Relaxed structures: NbWB4

In NbWB4, every Nb atom was replaced by Cr, Zr or Ta. Each began in the structure of NbWB4, and the atoms and the lattice relaxed within its symmetry.

CrWB4 (P-6m2), relaxed in PBE (GPAW):
{"group": "P-6m2", "cell": {"a": 2.972, "c": 13.431}, "sites": [["B", "1b", 0, 0, 0.5], ["B", "1c", "1/3", "2/3", 0], ["B", "1e", "2/3", "1/3", 0], ["B", "1f", "2/3", "1/3", 0.5], ["B", "2g", 0, 0, 0.2602], ["B", "2h", "1/3", "2/3", 0.2132], ["Cr", "2g", 0, 0, 0.1045], ["W", "2h", "1/3", "2/3", 0.3786]]}

ZrWB4 (P-6m2), held on the lattice of NbWB4, relaxed in PBE (GPAW):
{"group": "P-6m2", "cell": {"a": 3.036, "c": 14.337}, "sites": [["B", "1b", 0, 0, 0.5], ["B", "1c", "1/3", "2/3", 0], ["B", "1e", "2/3", "1/3", 0], ["B", "1f", "2/3", "1/3", 0.5], ["B", "2g", 0, 0, 0.2834], ["B", "2h", "1/3", "2/3", 0.2436], ["W", "2h", "1/3", "2/3", 0.3919], ["Zr", "2g", 0, 0, 0.1188]]}
